Relaxed structures from a DFT study of K on Sn's site in SnO (P4/nmm)

They can include metastable forms and reference structures, such as a clean host or a free molecule. Learned potentials proposed many of the starting structures, and made any amorphous part.

A periodic cell (KO24Sn23, charge -1), relaxed in r2SCAN+rVV10:
48
Lattice="7.5891 -3.7946 4.7668 3.7946 7.5891 -4.7668 -3.7946 7.5891 4.7668" pbc="T T T"
Sn 2.834 2.829 -1.145
Sn 2.828 6.628 -1.12
Sn 6.701 6.675 -1.116
Sn 2.825 10.434 -1.123
O 0.959 3.004 -0.129
O 10.276 4.724 -0.099
O 6.68 4.784 -0.053
O 0.957 14.081 -0.13
O 4.792 2.915 0.022
O 2.899 4.801 0.029
O 0.937 6.625 -0.014
O 4.779 6.684 -0.007
O 8.522 6.69 0.046
O 2.827 8.518 0.038
O 4.74 10.388 0.015
O 0.951 10.455 -0.003
Sn 4.734 0.954 1.13
Sn 0.938 4.715 1.125
Sn 8.554 4.729 1.125
Sn 4.785 4.771 1.137
Sn 0.951 12.372 1.122
Sn 0.929 8.539 1.164
Sn 4.749 8.538 1.196
K 0.959 0.949 1.437
Sn 6.667 -0.984 3.618
Sn 6.632 2.836 3.602
Sn 2.791 6.607 3.612
Sn -0.964 6.678 3.616
Sn 6.626 6.662 3.61
Sn 2.837 10.434 3.598
Sn 6.66 10.453 3.625
Sn 2.868 2.85 3.66
O -0.774 8.557 4.65
O 4.704 6.62 4.742
O 2.792 8.505 4.715
O 2.869 0.989 4.835
O 6.602 0.971 4.763
O 4.748 2.879 4.771
O -0.905 4.692 4.752
O 2.835 4.703 4.781
O 6.644 4.767 4.755
O 0.954 6.58 4.809
O 6.589 8.515 4.805
O 4.681 10.384 4.773
Sn 0.934 4.724 5.941
Sn 4.752 4.76 5.92
Sn 4.695 8.528 5.902
Sn 4.773 0.967 5.951

A periodic cell (KO24Sn23, charge +1), relaxed in r2SCAN+rVV10:
48
Lattice="7.5891 -3.7946 4.7668 3.7946 7.5891 -4.7668 -3.7946 7.5891 4.7668" pbc="T T T"
Sn 3.076 3.164 -1.43
Sn 6.56 6.694 -1.088
Sn 2.826 10.443 -1.103
Sn 2.713 6.701 -1.032
O 1.999 1.949 -0.158
O 4.751 2.931 -0.1
O 10.288 4.801 -0.099
O 2.709 4.751 -0.025
O 6.62 4.84 0.012
O 0.914 10.539 -0.036
O 8.474 2.898 0.058
O 4.621 6.652 0.063
O 2.749 8.592 0.096
O 4.712 10.413 0.089
O 0.883 6.699 0.192
O 6.577 8.534 0.178
Sn 4.823 1.018 1.115
Sn 8.536 4.794 1.142
Sn 0.926 12.438 1.056
Sn 4.724 4.758 1.161
Sn 0.863 8.68 1.204
Sn 0.942 4.861 1.287
Sn 4.68 8.565 1.278
K 0.815 0.801 1.582
Sn 6.487 -1.025 3.524
Sn 6.687 2.824 3.628
Sn -0.978 6.594 3.551
Sn 2.807 6.644 3.604
Sn 6.583 6.704 3.584
Sn 2.9 10.514 3.581
Sn 6.608 10.497 3.592
Sn 2.822 2.777 3.692
O -2.864 6.493 4.507
O 4.695 -0.844 4.663
O 4.821 2.745 4.744
O -0.884 4.747 4.741
O 2.839 4.684 4.74
O 6.635 4.806 4.715
O 4.673 6.633 4.747
O 2.832 8.58 4.667
O 6.856 0.758 4.761
O 0.951 6.686 4.787
O -0.843 8.415 4.779
O 6.537 8.564 4.767
Sn 4.768 0.913 5.936
Sn 4.755 4.744 5.884
Sn 0.952 4.769 5.917
Sn 4.698 8.562 5.899

A periodic cell (KO50Sn49, charge -1), relaxed in r2SCAN+rVV10:
100
Lattice="0 -11.3837 4.7668 -7.5891 3.7946 9.5336 -11.3837 3.7946 -4.7668" pbc="T T T"
Sn -12.338 -0.963 -1.16
Sn -8.503 -0.96 -1.167
Sn -12.339 2.82 -1.098
Sn -8.511 2.818 -1.097
O -10.424 -4.576 -0.119
O -12.366 -2.797 0.031
O -8.478 -2.802 0.012
O -4.742 -2.846 -0.012
O -10.418 -0.95 -0.038
O -2.86 -0.983 0.034
O -6.593 -0.925 -0.006
O -12.323 0.942 0.014
O -8.515 0.942 0.017
O -4.709 0.967 -0.023
O -14.218 2.833 0.007
O -10.423 2.834 0.057
Sn -6.664 -6.653 1.112
Sn -10.417 -2.851 1.114
Sn -2.812 0.964 1.113
Sn -2.857 -2.859 1.151
Sn -6.624 -2.837 1.153
Sn -14.237 0.936 1.164
Sn -10.42 0.909 1.164
Sn -6.59 0.937 1.151
Sn -14.235 4.741 1.176
K -10.43 -6.642 1.433
Sn -4.716 -8.51 3.609
Sn -0.917 -8.542 3.617
Sn -4.755 -4.728 3.619
Sn -12.325 -0.949 3.609
Sn -8.537 -0.945 3.604
Sn -4.742 -0.945 3.616
Sn -12.307 2.833 3.617
Sn -8.536 2.843 3.624
Sn -16.104 2.858 3.616
Sn -12.345 -4.729 3.667
Sn -8.518 -4.725 3.669
O -1.097 -10.419 4.634
O -18.027 6.474 4.643
O -6.629 -8.541 4.776
O -2.866 -8.469 4.783
O -12.32 -6.647 4.813
O -8.53 -6.646 4.814
O -4.764 -6.61 4.774
O -14.225 -4.747 4.772
O -10.43 -4.75 4.816
O -6.655 -4.725 4.796
O -2.866 -4.72 4.763
O -12.332 -2.849 4.772
O -8.538 -2.844 4.775
O -4.753 -2.831 4.788
O -10.428 -0.96 4.76
O -14.227 -0.944 4.765
O -6.646 -0.948 4.763
O -12.31 0.937 4.764
O -8.537 0.944 4.765
O -4.737 0.945 4.774
O -16.118 0.964 4.773
O -14.19 2.828 4.753
O -10.415 2.835 4.779
O -6.642 2.843 4.774
O -16.077 4.697 4.789
O -12.305 4.717 4.759
Sn -6.628 -6.639 5.939
Sn -2.847 -6.622 5.923
Sn -14.244 -2.834 5.932
Sn -10.437 -2.831 5.935
Sn -6.637 -2.818 5.939
Sn -10.427 0.94 5.932
Sn -6.643 0.947 5.931
Sn -14.216 0.952 5.924
Sn -18.028 4.747 5.873
Sn -14.212 4.727 5.92
Sn -10.429 -6.647 5.972
Sn -4.745 -8.542 8.383
Sn -12.347 -4.764 8.383
Sn -16.149 -4.731 8.385
Sn -8.537 -4.728 8.398
Sn -4.745 -4.727 8.394
Sn -16.146 -0.972 8.382
Sn -12.364 -0.945 8.376
Sn -8.565 -0.94 8.378
Sn -12.291 2.844 8.378
Sn -8.515 2.873 8.384
O -15.973 -2.855 9.401
O -8.532 -6.634 9.533
O -4.749 -6.636 9.533
O -14.198 -4.805 9.548
O -10.441 -4.737 9.527
O -6.64 -4.728 9.55
O -12.364 -2.86 9.501
O -8.549 -2.834 9.543
O -10.476 -0.968 9.52
O -6.643 -0.939 9.485
O -8.592 0.906 9.546
O -14.21 -0.91 9.561
Sn -10.431 -6.638 10.697
Sn -6.64 -6.635 10.694
Sn -10.465 -2.844 10.676
Sn -6.64 -2.812 10.687

A periodic cell (KO24Sn23, charge -1), relaxed in HSE06:
48
Lattice="7.5891 -3.7946 4.7668 3.7946 7.5891 -4.7668 -3.7946 7.5891 4.7668" pbc="T T T"
Sn 2.842 2.831 -1.138
Sn 2.836 6.629 -1.096
Sn 6.703 6.67 -1.102
Sn 2.826 10.443 -1.104
O 0.963 3.013 -0.137
O 10.263 4.725 -0.103
O 6.675 4.785 -0.055
O 0.955 14.066 -0.132
O 4.797 2.92 0.022
O 2.904 4.805 0.03
O 0.941 6.629 -0.019
O 4.785 6.687 0.003
O 2.828 8.525 0.039
O 4.743 10.39 0.016
O 0.95 10.451 -0.01
O 2.89 12.28 -0.006
Sn 4.743 0.957 1.107
Sn 0.936 4.723 1.102
Sn 8.543 4.73 1.11
Sn 4.783 4.77 1.13
Sn 0.932 8.541 1.148
Sn 0.945 12.358 1.109
Sn 4.751 8.543 1.185
K 0.958 0.949 1.438
Sn 6.668 -0.982 3.627
Sn 6.632 2.837 3.609
Sn 2.792 6.61 3.623
Sn -0.963 6.672 3.627
Sn 6.619 6.657 3.629
Sn 2.834 10.433 3.61
Sn 6.653 10.448 3.638
Sn 2.869 2.851 3.675
O -0.765 8.555 4.642
O 4.699 6.615 4.747
O 2.8 8.505 4.715
O 4.724 -0.895 4.813
O 2.869 0.988 4.833
O 6.598 0.978 4.762
O 4.747 2.879 4.769
O 2.835 4.701 4.779
O 6.643 4.762 4.76
O 0.961 6.578 4.808
O 6.583 8.507 4.805
O 4.673 10.381 4.781
Sn 4.772 0.966 5.938
Sn 0.934 4.725 5.927
Sn 4.751 4.758 5.904
Sn 4.698 8.525 5.895

A periodic cell (KO24Sn23, net moment 1 μB), relaxed in HSE06:
48
Lattice="7.5891 -3.7946 4.7668 3.7946 7.5891 -4.7668 -3.7946 7.5891 4.7668" pbc="T T T"
Sn 2.836 2.827 -1.126
Sn 2.83 6.622 -1.111
Sn 6.711 6.662 -1.103
Sn 2.819 10.45 -1.111
O 0.953 3.028 -0.133
O 10.252 4.726 -0.111
O 0.951 14.056 -0.128
O 4.79 2.915 0.028
O 2.907 4.798 0.024
O 6.684 4.774 -0.045
O 0.933 6.632 -0.021
O 4.78 6.682 -0.012
O 2.827 8.526 0.018
O 0.944 10.448 -0.007
O 4.738 10.395 0.002
O 8.522 6.691 0.059
Sn 4.748 0.953 1.119
Sn 0.94 4.732 1.104
Sn 8.55 4.725 1.111
Sn 4.785 4.772 1.128
Sn 0.939 8.541 1.141
Sn 0.943 12.353 1.107
Sn 4.751 8.544 1.161
K 0.955 0.951 1.436
Sn 6.659 -0.977 3.638
Sn 6.625 2.837 3.616
Sn 2.788 6.606 3.629
Sn -0.966 6.672 3.645
Sn 6.619 6.654 3.626
Sn 2.829 10.433 3.619
Sn 6.653 10.45 3.638
Sn 2.876 2.863 3.667
O 4.697 6.618 4.746
O 2.798 8.504 4.719
O -0.75 8.553 4.656
O 2.875 0.989 4.811
O 6.6 0.983 4.769
O 4.75 2.886 4.777
O -0.901 4.697 4.764
O 2.843 4.711 4.785
O 6.656 4.758 4.758
O 0.954 6.579 4.815
O 6.585 8.505 4.798
O 4.67 10.376 4.776
Sn 4.768 0.971 5.937
Sn 0.94 4.72 5.927
Sn 4.758 4.761 5.913
Sn 4.702 8.524 5.894

A periodic cell (KO24Sn23, charge +1), relaxed in HSE06:
48
Lattice="7.5891 -3.7946 4.7668 3.7946 7.5891 -4.7668 -3.7946 7.5891 4.7668" pbc="T T T"
Sn 3.093 3.165 -1.413
Sn 6.564 6.702 -1.083
Sn 2.819 10.456 -1.089
Sn 2.72 6.691 -1.028
O 2.066 1.915 -0.152
O 4.763 2.933 -0.103
O 10.259 4.803 -0.107
O 2.708 4.748 -0.033
O 6.625 4.851 0.003
O 0.914 10.547 -0.033
O 8.459 2.894 0.066
O 4.62 6.646 0.062
O 2.748 8.588 0.077
O 4.706 10.415 0.081
O 0.888 6.697 0.183
O 6.568 8.541 0.182
Sn 0.924 12.439 1.044
Sn 4.838 1.003 1.107
Sn 4.74 4.762 1.149
Sn 8.528 4.783 1.133
Sn 0.873 8.677 1.18
Sn 0.939 4.865 1.262
Sn 4.672 8.572 1.257
K 0.804 0.829 1.573
Sn 6.469 -1.012 3.535
Sn 6.679 2.833 3.641
Sn -0.98 6.595 3.57
Sn 2.807 6.641 3.613
Sn 6.575 6.709 3.612
Sn 2.902 10.507 3.586
Sn 6.603 10.497 3.605
Sn 2.825 2.786 3.706
O -2.874 6.485 4.505
O 4.688 -0.822 4.66
O 4.828 2.734 4.745
O 2.844 4.672 4.745
O -0.881 4.754 4.739
O 6.632 4.809 4.721
O 2.83 8.577 4.658
O 6.873 0.745 4.756
O 4.662 6.631 4.756
O 0.975 6.673 4.796
O -0.832 8.404 4.798
O 6.524 8.56 4.782
Sn 4.745 0.922 5.928
Sn 0.949 4.763 5.904
Sn 4.749 4.754 5.875
Sn 4.689 8.562 5.898

A periodic cell (KO24Sn23, charge -1), relaxed in DD-RSH-CAM:
48
Lattice="7.5891 -3.7946 4.7668 3.7946 7.5891 -4.7668 -3.7946 7.5891 4.7668" pbc="T T T"
Sn 2.839 2.827 -1.118
Sn 2.843 6.635 -1.078
Sn 6.695 6.673 -1.084
Sn 2.832 10.441 -1.087
O 0.964 3.027 -0.133
O 10.251 4.727 -0.102
O 6.673 4.788 -0.056
O 0.954 14.052 -0.127
O 4.799 2.918 0.019
O 2.906 4.811 0.024
O 0.945 6.632 -0.025
O 4.786 6.689 0.013
O 2.832 8.527 0.044
O 0.952 10.448 -0.016
O 4.745 10.391 0.023
O 2.892 12.274 -0.003
Sn 4.75 0.955 1.091
Sn 0.939 4.733 1.085
Sn 8.536 4.734 1.093
Sn 4.78 4.766 1.11
Sn 0.933 8.541 1.128
Sn 0.944 12.348 1.092
Sn 4.754 8.546 1.175
K 0.958 0.949 1.413
Sn 6.67 -0.981 3.646
Sn 6.63 2.837 3.626
Sn 2.797 6.611 3.639
Sn -0.966 6.671 3.647
Sn 6.616 6.653 3.645
Sn 2.836 10.432 3.63
Sn 2.864 2.848 3.689
Sn 6.655 10.45 3.658
O -0.754 8.553 4.644
O 2.802 8.504 4.717
O 4.718 -0.892 4.806
O 2.868 0.99 4.833
O 6.598 0.983 4.764
O 4.742 2.878 4.763
O 2.835 4.698 4.772
O 6.64 4.76 4.763
O 0.965 6.577 4.803
O 4.699 6.612 4.752
O 6.582 8.502 4.802
O 4.67 10.383 4.784
Sn 4.769 0.966 5.916
Sn 0.936 4.728 5.909
Sn 4.746 4.753 5.886
Sn 4.701 8.527 5.876

A periodic cell (KO24Sn23, net moment 1 μB), relaxed in DD-RSH-CAM:
48
Lattice="7.5891 -3.7946 4.7668 3.7946 7.5891 -4.7668 -3.7946 7.5891 4.7668" pbc="T T T"
Sn 2.838 2.824 -1.112
Sn 2.838 6.623 -1.084
Sn 6.706 6.665 -1.083
Sn 2.826 10.451 -1.084
O 0.956 3.033 -0.129
O 10.245 4.728 -0.111
O 0.953 14.049 -0.125
O 4.795 2.919 0.027
O 2.911 4.8 0.022
O 6.681 4.779 -0.048
O 0.935 6.633 -0.027
O 4.784 6.686 -0.001
O 2.831 8.526 0.023
O 0.945 10.447 -0.013
O 4.741 10.392 0.01
O 8.517 6.698 0.052
Sn 4.755 0.953 1.09
Sn 0.939 4.74 1.079
Sn 8.542 4.73 1.087
Sn 4.782 4.772 1.111
Sn 0.941 8.541 1.115
Sn 0.941 12.345 1.088
Sn 4.753 8.545 1.156
K 0.954 0.95 1.426
Sn 6.624 2.837 3.632
Sn 2.791 6.608 3.647
Sn 6.613 6.652 3.644
Sn 2.832 10.431 3.639
Sn 6.662 -0.974 3.655
Sn 2.872 2.86 3.687
Sn -0.965 6.669 3.659
Sn 6.654 10.45 3.651
O 2.8 8.502 4.722
O -0.746 8.55 4.657
O 2.873 0.992 4.813
O 6.595 0.99 4.772
O 4.746 2.887 4.77
O -0.898 4.694 4.767
O 2.84 4.708 4.779
O 6.654 4.756 4.761
O 0.958 6.574 4.812
O 4.694 6.614 4.75
O 6.582 8.499 4.797
O 4.666 10.375 4.78
Sn 4.764 0.973 5.917
Sn 0.94 4.719 5.907
Sn 4.753 4.758 5.89
Sn 4.706 8.524 5.875

A periodic cell (KO24Sn23, charge +1), relaxed in DD-RSH-CAM:
48
Lattice="7.5891 -3.7946 4.7668 3.7946 7.5891 -4.7668 -3.7946 7.5891 4.7668" pbc="T T T"
Sn 3.108 3.168 -1.392
Sn 6.562 6.705 -1.064
Sn 2.825 10.452 -1.074
Sn 2.744 6.698 -1.017
O 2.113 1.891 -0.154
O 4.77 2.93 -0.096
O 10.23 4.797 -0.108
O 2.725 4.76 -0.037
O 6.625 4.848 0
O 0.918 10.544 -0.033
O 8.446 2.881 0.064
O 4.634 6.651 0.075
O 2.757 8.59 0.082
O 4.709 10.421 0.082
O 0.898 6.706 0.155
O 6.567 8.551 0.172
Sn 0.924 12.43 1.032
Sn 4.843 0.989 1.092
Sn 4.748 4.764 1.139
Sn 8.517 4.768 1.123
Sn 0.93 4.89 1.231
Sn 4.682 8.582 1.245
Sn 0.875 8.674 1.158
K 0.809 0.833 1.537
Sn 6.443 -1.001 3.562
Sn -0.98 6.582 3.586
Sn 2.805 6.637 3.629
Sn 6.572 6.706 3.631
Sn 2.897 10.497 3.599
Sn 6.601 10.493 3.626
Sn 2.821 2.796 3.718
Sn 6.662 2.841 3.652
O -2.872 6.475 4.51
O 4.675 -0.819 4.677
O 4.813 2.749 4.745
O -0.879 4.746 4.739
O 2.839 4.675 4.746
O 6.626 4.811 4.728
O 2.824 8.568 4.66
O 6.844 0.777 4.758
O 4.657 6.631 4.756
O 0.982 6.658 4.794
O -0.8 8.386 4.787
O 6.522 8.552 4.789
Sn 4.73 0.939 5.915
Sn 0.949 4.762 5.888
Sn 4.742 4.759 5.86
Sn 4.686 8.559 5.884
